Relaxed structures: Mn3Sn

Films of Mn3Sn with (0001) faces were cut to different thicknesses. Each has the bulk's composition, and bare surfaces. The in-plane lattice was held at the bulk's, and all atoms relaxed.

The (0001) surface of Mn3Sn (P63/mmc), 4.2 Å film, spin-polarized, relaxed in PBEsol (Quantum ESPRESSO):
8
Lattice="5.368 0 0 -2.684 4.6488 0 0 0 15.1234" pbc="T T F"
Sn 0 3.099 6.066
Mn 1.388 0.801 6.618
Mn 3.98 0.801 6.618
Mn 2.684 3.047 6.618
Mn 0 1.602 8.505
Mn -1.296 3.848 8.505
Mn 1.296 3.848 8.505
Sn 2.684 1.55 9.057

The (0001) surface of Mn3Sn (P63/mmc), 6.4 Å film, spin-polarized, relaxed in PBEsol (Quantum ESPRESSO):
12
Lattice="5.368 0 0 -2.684 4.6488 0 0 0 17.2467" pbc="T T F"
Sn 0 3.099 6.256
Mn 1.251 0.722 6.594
Mn 4.117 0.722 6.594
Mn 2.684 3.204 6.594
Mn 0 1.43 8.623
Sn 2.684 1.55 8.623
Mn -1.446 3.934 8.623
Mn 1.446 3.934 8.623
Mn 1.251 0.722 10.653
Mn 4.117 0.722 10.653
Mn 2.684 3.204 10.653
Sn 0 3.099 10.991

The (0001) surface of Mn3Sn (P63/mmc), 8.5 Å film, spin-polarized, relaxed in PBEsol (Quantum ESPRESSO):
16
Lattice="5.368 0 0 -2.684 4.6488 0 0 0 19.3701" pbc="T T F"
Sn 0 3.099 6.227
Mn 1.307 0.755 6.563
Mn 4.061 0.755 6.563
Mn 2.684 3.139 6.563
Mn 0 1.399 8.601
Mn -1.472 3.949 8.601
Mn 1.472 3.949 8.601
Sn 2.684 1.55 8.734
Sn 0 3.099 10.636
Mn 1.212 0.7 10.769
Mn 4.156 0.7 10.769
Mn 2.684 3.25 10.769
Mn 0 1.51 12.807
Mn -1.377 3.894 12.807
Mn 1.377 3.894 12.807
Sn 2.684 1.55 13.143
